Relaxed structures from a DFT study of interstitial Pd in MgO (Fm-3m)

They can include metastable forms and reference structures, such as a clean host or a free molecule. Learned potentials proposed many of the starting structures, and made any amorphous part.

A periodic cell (Mg39O39Pd, charge -1, net moment 1 μB), relaxed in HSE06:
79
Lattice="-6.306 4.204 6.306 -6.306 -6.306 4.204 6.306 4.204 6.306" pbc="T T T"
Mg -1.876 -0.214 1.88
O -2.082 -2.169 2.084
O 0.073 -0.031 2.073
Pd -3.168 1.061 3.202
Mg -4.208 -4.211 4.203
O -4.236 -2.182 4.237
Mg -2.095 -2.129 4.214
Mg 0.039 -0.006 4.212
O 0.087 2.135 4.226
Mg 2.12 2.089 4.208
Mg -4.471 -0.261 4.441
O -1.855 -0.234 4.419
O -4.46 2.351 4.425
Mg -1.834 2.352 4.441
Mg -6.275 -4.206 6.289
O -4.201 -4.209 6.324
O -6.256 -2.056 6.311
Mg -6.359 0.012 6.348
Mg -2.097 0.006 6.321
O 0.046 0.023 6.348
O 2.127 2.049 6.264
Mg -4.21 2.114 6.316
Mg 2.098 4.187 6.281
Mg -4.191 -2.15 6.357
O -2.129 -2.146 6.354
O -4.231 -0.021 6.374
O -6.367 2.09 6.356
O -2.07 2.139 6.372
Mg 0.065 2.104 6.369
O 1.882 3.981 8.187
Mg -6.253 -2.053 8.393
O -4.19 -2.107 8.421
Mg -2.101 -2.102 8.401
O -8.381 -2.026 8.42
Mg -8.42 0.001 8.405
O -6.307 0 8.405
Mg -4.193 0.002 8.403
O -2.118 0.002 8.401
Mg -0.003 -0.002 8.402
Mg -6.264 2.062 8.416
O -4.192 2.106 8.385
Mg -2.101 2.104 8.405
O -0.042 2.055 8.429
Mg 2.097 2.071 8.411
Mg -4.191 4.213 8.396
O -2.105 4.223 8.408
Mg -0.028 4.191 8.402
O -2.077 -2.138 10.442
O -4.225 0.011 10.436
O -6.357 -2.096 10.457
O -8.42 0.015 10.511
Mg -6.351 -0.013 10.463
Mg -2.097 -0.011 10.473
O 0.04 -0.025 10.459
O -6.246 2.045 10.498
Mg -0.069 2.03 10.511
Mg -4.191 2.138 10.454
O -2.129 2.136 10.455
O -4.2 4.204 10.486
Mg -2.12 4.194 10.497
O -0.087 4.172 10.538
O -2.107 6.285 10.505
Mg -0.041 6.318 10.507
O -10.485 -2.047 10.55
Mg -8.421 -2.049 10.55
Mg -4.442 0.226 12.376
O -1.878 0.202 12.382
Mg -8.422 0.004 12.619
O -6.382 0.022 12.575
Mg -2.099 2.113 12.594
Mg -6.367 2.164 12.603
O -4.231 2.167 12.571
Mg -4.204 4.204 12.606
O -2.117 4.185 12.605
Mg -2.116 6.258 12.573
Mg -4.213 2.137 14.703
O -6.359 2.155 14.686
O -4.19 4.203 14.71
Mg -6.248 2.093 16.75

A periodic cell (Mg39O39Pd, charge +4, net moment 2 μB), relaxed in DD-RSH-CAM:
79
Lattice="-6.306 4.204 6.306 -6.306 -6.306 4.204 6.306 4.204 6.306" pbc="T T T"
O -2.091 -2.123 2.089
Mg -2.004 -0.112 2.066
O 0.038 -0.016 2.083
Mg -4.759 -0.55 4.127
Mg -4.207 -4.259 4.19
O -4.245 -2.296 4.197
Mg -2.065 -2.2 4.199
O -1.864 -0.219 4.192
Mg 0.119 -0.03 4.198
Pd -3.195 1.092 4.187
O 0.218 2.132 4.184
Mg 2.171 2.093 4.185
Mg -1.529 2.629 4.255
O -4.077 0.171 5.836
O -2.149 2.081 6.039
Mg -6.179 -4.269 6.302
O -4.167 -4.244 6.281
Mg -4.152 -2.222 6.273
O -6.305 -2.106 6.291
O -2.104 -2.119 6.281
Mg -1.983 -0.077 6.306
O 0.039 0.021 6.297
Mg -6.423 0.055 6.269
O -6.293 2.109 6.26
Mg 0.12 2.093 6.327
O 2.13 2.141 6.334
O 4.173 4.214 6.332
Mg -4.258 2.196 6.442
O -8.568 -4.344 6.747
O -4.144 -2.013 8.334
O -2.124 0.043 8.339
O -6.215 0.053 8.329
Mg -2.103 -2.091 8.36
O -8.368 -1.924 8.387
Mg -6.116 -1.918 8.35
Mg -0.011 0 8.378
Mg -8.398 0.054 8.391
Mg 2.128 2.01 8.39
Mg -6.293 2.102 8.424
O -4.169 2.084 8.393
O -0.021 2.113 8.419
Mg -4.186 4.204 8.406
O -2.13 4.16 8.35
Mg -0.114 4.204 8.361
Mg -4.165 0.046 8.472
Mg -2.107 2.107 8.454
O 2.124 4.245 8.649
Mg -4.185 -2.124 10.433
Mg -2.128 -0.066 10.395
O -10.509 -2.106 10.471
O -6.284 -2.115 10.47
Mg -0.02 -2.106 10.476
Mg -8.425 -2.013 10.495
O -0.086 -0.057 10.547
O -8.382 -0.007 10.492
Mg -6.317 0.001 10.484
O -4.184 -0.05 10.5
Mg -0.184 1.908 10.539
O -6.254 2.058 10.506
Mg -4.207 2.1 10.51
O -4.176 4.176 10.507
Mg -2.174 4.197 10.501
O -0.206 4.173 10.495
O -2.146 6.322 10.495
Mg -0.192 6.334 10.479
O 1.776 6.609 10.489
O -2.159 2.001 10.557
Mg -4.299 0.027 12.444
Mg -8.416 -0.01 12.581
O -6.316 -0.03 12.6
Mg -6.308 2.096 12.603
O -4.207 2.059 12.634
Mg -2.153 2.197 12.623
Mg -4.202 4.218 12.6
O -2.137 4.228 12.6
Mg -2.126 6.312 12.607
O -6.372 2.153 14.696
Mg -4.244 2.27 14.7
O -4.228 4.223 14.699

A periodic cell (Mg39O39Pd, charge +3, net moment 1 μB), relaxed in DD-RSH-CAM:
79
Lattice="-6.306 4.204 6.306 -6.306 -6.306 4.204 6.306 4.204 6.306" pbc="T T T"
O -2.1 -2.134 2.09
Mg -1.998 -0.118 2.082
O 0.042 -0.009 2.078
Mg -4.761 -0.532 4.122
Mg -4.208 -4.256 4.187
O -4.258 -2.288 4.192
Mg -2.053 -2.207 4.194
O -1.808 -0.274 4.19
Mg 0.127 -0.04 4.19
Pd -3.155 1.05 4.188
O 0.213 2.146 4.186
Mg 2.175 2.101 4.191
Mg -1.547 2.63 4.254
O -4.071 0.139 5.842
O -2.118 2.085 6.051
Mg -6.186 -4.262 6.306
O -4.17 -4.231 6.287
Mg -4.15 -2.206 6.267
O -6.307 -2.104 6.29
O -2.102 -2.122 6.286
Mg -1.983 -0.082 6.294
O 0.041 0.021 6.3
Mg -6.428 0.055 6.274
O -6.351 2.108 6.298
Mg 0.109 2.092 6.322
O 2.127 2.141 6.333
Mg -4.31 2.217 6.295
O 4.174 4.219 6.341
O -8.543 -4.347 6.738
O -4.146 -2.011 8.341
O -6.213 0.045 8.337
O -2.125 0.036 8.342
O -4.176 2.084 8.342
Mg -2.105 -2.094 8.369
O -8.357 -1.919 8.388
Mg -6.117 -1.923 8.36
Mg -8.406 0.049 8.394
Mg -0.01 -0.003 8.382
Mg 2.124 2.009 8.389
Mg -6.282 2.097 8.402
Mg -2.126 2.102 8.4
O -0.027 2.11 8.411
Mg -4.188 4.195 8.382
O -2.129 4.163 8.35
Mg -0.112 4.212 8.36
Mg -4.165 0.055 8.469
O 2.116 4.218 8.631
Mg -2.143 -0.058 10.416
O -10.514 -2.073 10.49
O -6.281 -2.113 10.475
Mg -4.182 -2.105 10.485
Mg -0.026 -2.1 10.484
Mg -8.432 -2.011 10.498
O -8.382 -0.005 10.49
Mg -6.298 0 10.504
O -4.183 -0.039 10.544
O -0.095 -0.048 10.55
Mg -0.191 1.92 10.526
O -6.238 2.044 10.493
O -2.162 2.008 10.545
Mg -4.204 2.092 10.518
O -4.177 4.185 10.491
Mg -2.176 4.202 10.492
O -0.214 4.157 10.496
O -2.13 6.323 10.497
Mg -0.128 6.343 10.492
O 1.807 6.576 10.492
Mg -8.412 -0.005 12.59
O -6.35 -0.024 12.586
Mg -4.326 0.08 12.592
Mg -6.306 2.1 12.596
O -4.205 2.119 12.601
Mg -2.157 2.203 12.62
Mg -4.202 4.207 12.602
O -2.139 4.228 12.6
Mg -2.121 6.312 12.606
O -6.377 2.157 14.699
Mg -4.255 2.204 14.693
O -4.232 4.206 14.702

A periodic cell (Mg39O39Pd, charge +2), relaxed in DD-RSH-CAM:
79
Lattice="-6.306 4.204 6.306 -6.306 -6.306 4.204 6.306 4.204 6.306" pbc="T T T"
O -2.112 -2.064 2.117
O 0.027 0.049 2.184
Mg -1.954 0.028 2.259
Mg 2.187 2.097 4.146
Mg -4.232 -4.211 4.201
O -4.209 -2.103 4.198
Mg -2.114 -2.106 4.206
Mg 0.017 -0.073 4.25
Mg -4.218 0 4.241
O -2.035 0.06 4.242
O -4.252 2.101 4.212
Mg -2.211 2.135 4.247
O 0.114 2.53 4.344
O -6.376 -2.101 6.134
Mg -6.285 -4.17 6.231
Mg -4.179 -2.109 6.2
O -2.055 -2.098 6.243
Mg -6.318 0.037 6.216
O -4.228 -4.205 6.284
O -4.221 0.003 6.267
Mg -2.095 -0.003 6.298
O 0.006 0.042 6.287
O -6.308 2.092 6.304
Mg -4.241 2.097 6.301
O -2.162 2.094 6.308
Mg -6.277 4.196 6.31
O -4.26 4.196 6.319
Mg -2.249 4.202 6.342
O 4.36 4.199 6.347
Mg -0.093 2.096 6.411
O 2.174 2.121 6.389
O -0.322 4.203 6.58
Mg 2.588 4.022 6.799
Mg -6.84 -1.922 7.905
O -3.93 -2.103 8.125
O -6.428 -0.021 8.317
Mg -4.161 0.003 8.293
O -8.613 -2.099 8.358
Mg -2.003 -2.103 8.363
O -2.093 0.006 8.396
Mg -0.013 0.003 8.402
Mg -8.525 0.061 8.405
Mg -6.33 2.06 8.393
O -4.26 2.057 8.416
Mg -2.158 2.103 8.407
O -0.032 2.098 8.437
Mg -4.237 4.218 8.415
Mg 2.064 2.062 8.489
O -2.198 4.197 8.461
Mg -0.074 4.209 8.505
O 2.124 4.201 8.571
Pd -5.28 -2.102 9.453
O -4.366 -0.43 10.361
O -8.472 0.009 10.493
Mg -2.042 -0.035 10.458
O -0.001 -0.001 10.492
O -2.219 2.039 10.462
O -6.307 2.061 10.483
Mg -0.035 2.1 10.464
Mg -4.271 2.171 10.454
O -4.252 4.243 10.527
Mg -2.139 4.205 10.499
O -0.044 4.203 10.507
O -2.088 6.294 10.519
Mg -0.022 6.311 10.503
Mg -6.441 0.003 10.559
Mg -2.297 2.073 12.445
O -4.278 2.051 12.52
Mg -8.432 -0.001 12.608
O -6.33 -0.002 12.625
O -2.127 -0.001 12.608
Mg -6.321 2.085 12.595
Mg -4.23 4.244 12.618
O -2.143 4.165 12.588
Mg -2.034 6.244 12.606
Mg -4.274 -0.035 12.676
O -6.299 2.109 14.691
Mg -4.282 2.108 14.7
O -4.251 4.212 14.706

A periodic cell (Mg39O39Pd, charge +1, net moment 1 μB), relaxed in DD-RSH-CAM:
79
Lattice="-6.306 4.204 6.306 -6.306 -6.306 4.204 6.306 4.204 6.306" pbc="T T T"
O -2.095 -2.127 2.072
Mg -2.02 -0.069 2.082
O 0.047 0 2.059
Mg -4.207 -4.233 4.178
O -4.243 -2.247 4.181
Mg -2.049 -2.2 4.185
Mg -4.681 -0.459 4.18
O -1.764 -0.308 4.178
Mg 0.129 -0.036 4.181
Pd -3.149 1.057 4.184
O 0.172 2.148 4.177
Mg 2.155 2.118 4.186
Mg -1.617 2.573 4.169
O -4.241 -0.024 6.204
O -2.05 2.15 6.208
Mg -6.238 -4.228 6.257
O -4.181 -4.209 6.28
O -6.302 -2.096 6.28
Mg -4.173 -2.147 6.299
O -2.101 -2.122 6.29
Mg -2.019 -0.057 6.277
Mg -6.365 0.036 6.302
O 0.043 0.02 6.295
O -6.345 2.115 6.297
Mg 0.067 2.102 6.311
O 2.123 2.116 6.299
Mg -4.279 2.185 6.276
O 4.191 4.21 6.319
O -4.183 2.108 8.343
O -4.158 -2.057 8.381
Mg -2.109 -2.072 8.387
O -8.361 -1.945 8.378
Mg -6.146 -1.95 8.381
Mg -8.396 0.041 8.382
O -6.26 0.038 8.373
Mg -4.166 0.041 8.364
O -2.111 0.031 8.353
Mg -0.016 0.008 8.378
Mg -6.282 2.106 8.396
Mg -2.112 2.11 8.352
O -0.011 2.107 8.4
Mg 2.116 2.056 8.366
Mg -4.189 4.21 8.371
O -2.115 4.203 8.363
Mg -0.059 4.216 8.35
O 2.058 4.168 8.454
O -10.509 -2.064 10.488
O -6.287 -2.094 10.466
Mg -4.186 -2.098 10.514
Mg -0.016 -2.094 10.47
Mg -8.414 -2.044 10.499
O -8.392 -0.004 10.484
Mg -6.282 0.004 10.488
O -4.186 -0.019 10.513
Mg -2.132 -0.029 10.502
O -0.038 -0.025 10.493
O -6.219 2.038 10.484
Mg -0.152 1.962 10.485
Mg -4.19 2.084 10.479
O -2.14 2.069 10.484
O -4.17 4.2 10.478
Mg -2.147 4.201 10.476
O -0.164 4.17 10.485
O -2.128 6.322 10.49
Mg -0.121 6.354 10.481
O 1.772 6.626 10.484
Mg -8.411 0.004 12.584
O -6.341 -0.008 12.572
Mg -4.278 0.068 12.591
Mg -6.302 2.108 12.586
O -4.197 2.134 12.576
Mg -2.125 2.161 12.566
Mg -4.193 4.212 12.588
O -2.117 4.222 12.586
Mg -2.109 6.312 12.597
O -2.057 0.036 12.662
O -6.385 2.178 14.688
Mg -4.248 2.213 14.681
O -4.212 4.221 14.688

A periodic cell (Mg39O39Pd), relaxed in DD-RSH-CAM:
79
Lattice="-6.306 4.204 6.306 -6.306 -6.306 4.204 6.306 4.204 6.306" pbc="T T T"
O 0.15 -0.034 2.106
Mg -1.646 -0.428 2.34
Mg -4.218 -0.001 4.125
Mg -2.071 2.133 4.122
Mg -4.193 -4.196 4.198
O -4.183 -2.119 4.204
O 0.047 2.107 4.205
Mg 2.124 2.108 4.194
O -4.286 2.197 4.237
Mg -2.115 -2.175 4.261
O -2.004 -0.072 4.255
Mg 0.097 0.035 4.261
O 4.303 4.126 6.197
Mg -6.19 -4.161 6.285
O -4.171 -4.192 6.297
O -8.067 -3.878 6.289
Mg -4.19 -2.062 6.293
O -2.125 -2.086 6.313
O -6.217 -2.021 6.283
Mg -6.271 0.009 6.278
O -4.18 0.03 6.266
Mg -2.118 0.038 6.286
O 0 0.033 6.306
O -6.29 2.094 6.321
Mg -4.186 2.119 6.272
O -2.106 2.115 6.254
Mg -0.015 2.112 6.3
O 2.108 2.078 6.278
Mg 2.043 4.151 6.253
Pd 3.174 5.249 8.148
O -8.408 -2.065 8.399
Mg -6.296 -2.098 8.371
O -4.194 -2.105 8.399
Mg -2.1 -2.104 8.401
Mg -8.38 -0.017 8.397
O -6.283 -0.019 8.377
Mg -4.176 -0.017 8.39
O -2.101 -0.004 8.389
Mg -0.006 0.006 8.394
O -8.356 1.98 8.417
Mg -6.164 1.979 8.384
O -0.077 2.039 8.393
Mg 2.071 2.022 8.398
O -4.164 2.098 8.37
Mg -2.108 2.092 8.38
O 1.775 3.896 8.391
Mg -4.159 4.199 8.388
O -2.116 4.202 8.384
Mg -0.1 4.177 8.392
O -4.285 0.086 10.412
O -10.494 -2.077 10.501
Mg -8.405 -2.101 10.479
O -6.338 -2.101 10.467
O -8.407 -0.009 10.507
Mg -6.315 -0.011 10.478
O 0.046 0 10.474
Mg -2.028 0.06 10.457
O -6.308 2.121 10.495
Mg -4.182 2.117 10.481
O -2.097 2.137 10.474
Mg 0.016 2.119 10.493
O -4.175 4.211 10.5
Mg -2.101 4.208 10.498
O -0.025 4.228 10.508
O -2.112 6.291 10.495
Mg -0.071 6.31 10.569
Mg -8.433 0 12.613
O -6.433 0.052 12.606
Mg -6.422 2.232 12.594
O -4.241 2.237 12.604
Mg -2.055 2.202 12.585
Mg -4.188 4.239 12.606
O -2.087 4.223 12.597
Mg -2.099 6.301 12.598
Mg -4.624 0.427 12.8
O -6.293 2.117 14.667
O -4.195 4.212 14.709
Mg -4.192 2.182 14.761
Mg -6.283 2.109 16.79

A periodic cell (Mg39O39Pd, charge -1, net moment 1 μB), relaxed in DD-RSH-CAM:
79
Lattice="-6.306 4.204 6.306 -6.306 -6.306 4.204 6.306 4.204 6.306" pbc="T T T"
Mg -1.874 -0.218 1.879
O -2.081 -2.168 2.082
O 0.068 -0.033 2.071
Pd -3.167 1.061 3.2
Mg -4.208 -4.204 4.204
O -4.238 -2.176 4.24
Mg -2.09 -2.127 4.219
Mg 0.036 -0.011 4.217
O 0.08 2.137 4.228
Mg 2.115 2.086 4.209
Mg -4.47 -0.261 4.443
O -1.844 -0.246 4.432
O -4.471 2.363 4.437
Mg -1.834 2.353 4.441
Mg -6.278 -4.202 6.284
O -4.203 -4.207 6.326
O -6.251 -2.052 6.313
Mg -2.093 0.001 6.321
O 2.127 2.04 6.257
Mg -4.215 2.12 6.314
Mg 2.094 4.182 6.283
Mg -4.19 -2.151 6.362
O -2.129 -2.152 6.362
Mg -6.361 0.011 6.351
O -4.233 -0.023 6.37
O 0.053 0.02 6.354
O -6.372 2.088 6.361
O -2.069 2.142 6.366
Mg 0.067 2.101 6.37
O 1.871 3.969 8.176
Mg -6.252 -2.051 8.394
O -4.192 -2.108 8.424
Mg -2.102 -2.103 8.406
O -8.379 -2.03 8.422
Mg -8.421 0 8.405
O -6.307 -0.001 8.405
Mg -4.192 0.003 8.402
O -2.121 0.002 8.401
Mg -0.003 -0.002 8.403
O -0.047 2.05 8.425
Mg -6.264 2.06 8.414
O -4.194 2.107 8.382
Mg -2.102 2.104 8.399
Mg 2.093 2.072 8.406
Mg -4.194 4.216 8.396
O -2.103 4.225 8.406
Mg -0.025 4.186 8.397
O -2.077 -2.14 10.447
O -4.226 0.013 10.438
Mg -4.191 2.139 10.45
O -2.128 2.142 10.446
O -6.362 -2.093 10.452
O -8.418 0.018 10.512
Mg -6.351 -0.011 10.461
Mg -2.093 -0.007 10.475
O 0.045 -0.021 10.454
O -6.241 2.04 10.495
Mg -0.071 2.029 10.508
O -4.202 4.201 10.483
Mg -2.115 4.193 10.493
O -0.08 4.17 10.541
O -2.105 6.282 10.507
Mg -0.038 6.324 10.512
O -10.485 -2.038 10.557
Mg -8.422 -2.044 10.552
Mg -4.443 0.227 12.373
O -1.867 0.213 12.371
Mg -8.418 0.005 12.623
O -6.377 0.024 12.573
Mg -2.095 2.111 12.589
Mg -6.368 2.164 12.606
O -4.232 2.162 12.568
Mg -4.203 4.199 12.606
O -2.115 4.182 12.604
Mg -2.117 6.253 12.572
Mg -4.218 2.136 14.708
O -6.366 2.161 14.689
O -4.188 4.203 14.71
Mg -6.248 2.096 16.75

A periodic cell (Mg39O39Pd, charge -2), relaxed in DD-RSH-CAM:
79
Lattice="-6.306 4.204 6.306 -6.306 -6.306 4.204 6.306 4.204 6.306" pbc="T T T"
Mg -1.854 -0.238 1.868
O -2.074 -2.188 2.079
O 0.088 -0.044 2.064
Pd -3.156 1.052 3.163
Mg -4.207 -4.204 4.205
Mg -2.097 -2.128 4.218
Mg 0.038 -0.002 4.216
O 0.089 2.145 4.236
Mg 2.116 2.088 4.21
O -4.245 -2.186 4.251
Mg -4.46 -0.249 4.434
Mg -1.848 2.345 4.437
O -1.809 -0.282 4.481
O -4.501 2.398 4.471
O 2.137 2.024 6.243
O 4.239 4.153 6.228
Mg -6.273 -4.206 6.288
O -4.203 -4.207 6.333
O -6.233 -2.034 6.321
Mg -2.097 0.01 6.33
Mg -4.209 2.117 6.316
Mg 2.097 4.186 6.287
O -2.139 -2.166 6.379
Mg -4.19 -2.145 6.363
Mg -6.355 0.012 6.35
O -4.235 -0.024 6.383
O 0.065 0.032 6.37
O -6.383 2.081 6.373
Mg 0.072 2.111 6.378
O -2.063 2.153 6.38
O 1.818 3.916 8.139
Mg -6.256 -2.053 8.393
O -4.191 -2.11 8.43
Mg -2.104 -2.105 8.406
O -8.377 -2.018 8.426
Mg -8.417 -0.002 8.405
O -6.306 -0.002 8.406
Mg -4.194 0 8.405
O -2.128 0 8.404
Mg -0.004 -0.001 8.404
O -0.067 2.032 8.437
Mg -6.258 2.053 8.417
O -4.19 2.107 8.38
Mg -2.103 2.104 8.402
Mg 2.093 2.064 8.415
Mg -4.19 4.215 8.396
O -2.105 4.232 8.407
Mg -0.034 4.187 8.405
O -6.38 -2.085 10.439
O -4.232 0.017 10.428
O 0.062 -0.033 10.44
Mg -4.19 2.139 10.449
O -2.139 2.16 10.431
Mg -8.424 -2.043 10.548
O -8.421 0.022 10.514
Mg -6.352 -0.014 10.462
Mg -2.096 -0.014 10.475
O -6.228 2.027 10.488
Mg -0.077 2.022 10.518
O -4.201 4.204 10.478
Mg -2.117 4.193 10.494
O -0.091 4.165 10.549
O -2.107 6.275 10.507
Mg -0.04 6.321 10.506
O -10.475 -2.024 10.569
O -1.819 0.267 12.328
Mg -4.455 0.24 12.379
Mg -8.424 0.007 12.623
O -6.396 0.033 12.567
Mg -2.097 2.12 12.592
Mg -6.381 2.177 12.597
O -4.242 2.181 12.559
Mg -4.205 4.201 12.605
O -2.116 4.178 12.603
Mg -2.117 6.246 12.571
Mg -4.214 2.14 14.701
O -6.378 2.173 14.678
O -4.182 4.203 14.711
Mg -6.236 2.088 16.738

A periodic cell (Mg39O39Pd), relaxed in HSE06:
79
Lattice="-6.306 4.204 6.306 -6.306 -6.306 4.204 6.306 4.204 6.306" pbc="T T T"
O -2.104 -2.133 2.115
O 0.044 -0.003 2.103
Mg -2.081 -0.02 2.185
Mg -4.623 -0.426 4.018
Mg -1.646 2.53 3.968
Mg -4.188 -4.245 4.21
O -4.237 -2.244 4.214
Mg -2.062 -2.207 4.233
O -1.763 -0.326 4.226
Mg 0.119 -0.037 4.226
O 0.157 2.133 4.2
Mg 2.152 2.107 4.222
Pd -3.131 1.058 4.472
Mg -6.211 -4.239 6.25
O -4.174 -4.212 6.316
O -6.309 -2.12 6.323
Mg -4.182 -2.119 6.334
O -2.097 -2.139 6.343
Mg -6.316 0.011 6.336
O 0.047 0 6.342
O -6.339 2.099 6.349
Mg 0.026 2.094 6.33
O 2.118 2.078 6.312
Mg -2.1 4.207 6.316
Mg 2.119 4.187 6.334
O -4.281 -0.084 6.399
Mg -2.03 -0.059 6.363
Mg -4.261 2.151 6.363
O -2.006 2.175 6.409
O 4.2 4.191 6.356
Mg -0.069 4.2 8.35
O -4.162 -2.097 8.444
Mg -2.105 -2.093 8.436
O -8.36 -1.972 8.399
Mg -6.168 -1.981 8.429
Mg -8.381 0.025 8.419
O -6.285 0.024 8.438
Mg -4.178 0.018 8.429
O -2.1 0.006 8.428
Mg -0.003 -0.004 8.421
Mg 2.115 2.026 8.362
Mg -6.3 2.103 8.447
O -4.195 2.105 8.421
Mg -2.1 2.105 8.416
O 2.021 4.111 8.368
Mg -4.183 4.198 8.418
O -2.112 4.217 8.422
O 0.014 2.09 8.455
O -10.503 -2.082 10.537
O -6.292 -2.098 10.491
O -8.393 -0.023 10.525
Mg -6.272 -0.011 10.538
O -4.181 -0.031 10.55
Mg -2.115 -0.037 10.524
O 0.002 -0.037 10.507
O -6.223 2.025 10.534
Mg -0.113 1.974 10.53
Mg -4.191 2.062 10.525
O -2.126 2.087 10.501
O -4.17 4.191 10.519
Mg -2.132 4.202 10.509
O -0.134 4.155 10.517
O -2.117 6.308 10.534
Mg -0.103 6.327 10.527
O 1.776 6.612 10.531
Mg -8.406 -0.006 12.624
O -6.328 -0.025 12.617
O -2.005 0.072 12.553
Mg -6.289 2.084 12.63
O -4.183 2.116 12.613
Mg -2.116 2.173 12.556
Mg -4.191 4.196 12.618
O -2.101 4.215 12.615
Mg -2.1 6.307 12.644
Mg -0.013 8.394 12.618
Mg -4.209 -0.007 12.693
O -6.376 2.161 14.728
Mg -4.228 2.186 14.724
O -4.193 4.199 14.719

A periodic cell (Mg39O39Pd, charge +3, atomic moments summing to 0.9 μB), relaxed in r2SCAN:
79
Lattice="-6.306 4.204 6.306 -6.306 -6.306 4.204 6.306 4.204 6.306" pbc="T T T"
O -2.095 -2.13 2.089
Mg -1.995 -0.117 2.067
O 0.04 -0.011 2.075
Mg -4.743 -0.518 4.123
Mg -4.214 -4.257 4.189
O -4.248 -2.279 4.192
Mg -2.06 -2.222 4.196
O -1.794 -0.285 4.189
Mg 0.144 -0.034 4.191
Pd -3.154 1.049 4.189
O 0.195 2.138 4.186
Mg 2.164 2.107 4.189
Mg -1.566 2.616 4.253
O -4.093 0.117 5.912
O -2.113 2.084 6.091
Mg -6.199 -4.259 6.298
O -4.172 -4.23 6.286
Mg -4.156 -2.196 6.275
O -6.308 -2.104 6.29
O -2.104 -2.126 6.29
Mg -1.979 -0.093 6.306
O 0.042 0.024 6.303
Mg -6.415 0.052 6.282
O -6.348 2.11 6.3
Mg 0.106 2.09 6.323
O 2.129 2.14 6.328
Mg -4.313 2.216 6.309
O 4.17 4.216 6.333
O -8.521 -4.324 6.668
O -4.149 -2.019 8.346
O -6.221 0.04 8.342
O -2.115 0.031 8.347
O -4.173 2.087 8.349
Mg -2.102 -2.096 8.379
O -8.366 -1.928 8.388
Mg -6.128 -1.936 8.369
Mg -0.005 -0.003 8.39
Mg -8.4 0.05 8.392
Mg 2.132 2.018 8.384
Mg -6.279 2.097 8.407
Mg -2.117 2.099 8.4
O -0.012 2.115 8.41
Mg -4.192 4.196 8.386
O -2.131 4.163 8.354
Mg -0.108 4.214 8.36
Mg -4.162 0.051 8.451
O 2.112 4.219 8.591
Mg -2.146 -0.053 10.434
O -10.52 -2.077 10.491
O -6.297 -2.117 10.476
Mg -4.192 -2.102 10.486
Mg -0.03 -2.1 10.479
Mg -8.441 -2.022 10.502
O -8.39 -0.015 10.49
Mg -6.303 0.001 10.496
O -4.193 -0.034 10.539
O -0.087 -0.043 10.544
Mg -0.18 1.933 10.518
O -2.159 2.017 10.54
O -6.245 2.051 10.495
Mg -4.204 2.093 10.507
O -4.166 4.19 10.492
Mg -2.167 4.197 10.493
O -0.197 4.165 10.496
O -2.142 6.317 10.497
Mg -0.146 6.337 10.491
O 1.792 6.587 10.493
Mg -8.413 -0.008 12.592
O -6.349 -0.026 12.583
Mg -4.328 0.09 12.58
Mg -6.308 2.101 12.596
O -4.205 2.122 12.596
Mg -2.154 2.193 12.611
Mg -4.201 4.209 12.601
O -2.136 4.227 12.6
Mg -2.115 6.311 12.602
O -6.368 2.151 14.697
Mg -4.248 2.218 14.691
O -4.224 4.216 14.703

A periodic cell (Mg39O39Pd, charge +1, net moment 1 μB), relaxed in DD-RSH-CAM:
79
Lattice="-6.306 4.204 6.306 -6.306 -6.306 4.204 6.306 4.204 6.306" pbc="T T T"
Mg -1.614 -0.473 2.13
O 0.176 -0.048 2.128
O -2.059 -0.035 4.145
Mg -4.193 -4.212 4.228
Mg -2.124 -2.159 4.247
O -4.197 -2.135 4.238
Mg -4.279 -0.07 4.224
O -4.25 2.141 4.155
O 0.048 2.102 4.246
Mg 2.118 2.094 4.242
Mg -2.018 2.173 4.222
Mg 0.066 0.021 4.25
Mg -6.18 -4.166 6.33
O -4.173 -4.199 6.339
O -8.075 -3.9 6.333
Mg -4.19 -2.084 6.335
O -2.142 -2.068 6.331
O -6.219 -2.038 6.333
Mg -6.279 -0.005 6.327
O -4.183 0.019 6.302
Mg -2.133 0.029 6.309
O -0.041 0.026 6.321
O -6.283 2.091 6.349
Mg -4.185 2.097 6.299
O -2.115 2.095 6.291
Mg -0.017 2.093 6.343
O 2.104 2.064 6.328
Mg 2.025 4.12 6.338
O -4.184 4.19 6.312
Mg -2.109 4.199 6.32
O -0.04 4.192 6.316
O 4.258 4.153 6.407
O -8.402 -2.076 8.438
Mg -6.282 -2.105 8.422
Mg -8.396 -0.041 8.435
O -6.257 -0.038 8.445
Mg -0.019 -0.007 8.439
O -8.359 1.942 8.436
Mg -6.144 1.949 8.436
O -0.079 2.026 8.433
Mg 2.056 1.993 8.44
O -4.156 2.055 8.435
Mg -2.108 2.072 8.431
O 1.777 3.888 8.433
Mg -4.149 4.188 8.426
O -2.125 4.187 8.427
Mg -0.117 4.154 8.436
Pd 3.157 5.249 8.429
O -4.183 -2.107 8.475
Mg -2.113 -2.11 8.467
Mg -4.165 -0.041 8.456
O -2.115 -0.031 8.464
Mg -12.545 -2.103 10.504
O -8.422 -0.016 10.536
Mg -6.363 -0.033 10.517
O 0.044 -0.019 10.523
Mg -2.017 0.059 10.54
O -6.302 2.096 10.536
Mg -4.175 2.146 10.52
O -2.1 2.122 10.528
Mg 0.004 2.096 10.536
O -4.181 4.208 10.536
Mg -2.105 4.199 10.538
O -0.035 4.211 10.549
O -4.239 0.023 10.621
O -2.114 6.307 10.556
Mg -0.06 6.295 10.569
Mg -8.455 0.003 12.646
O -6.474 0.036 12.639
Mg -4.683 0.46 12.642
Mg -6.46 2.242 12.636
O -4.245 2.249 12.636
Mg -2.047 2.198 12.632
Mg -4.207 4.233 12.637
O -2.084 4.206 12.638
Mg -2.106 6.246 12.623
O -6.321 2.1 14.723
O -4.213 4.189 14.74
Mg -4.192 2.151 14.756
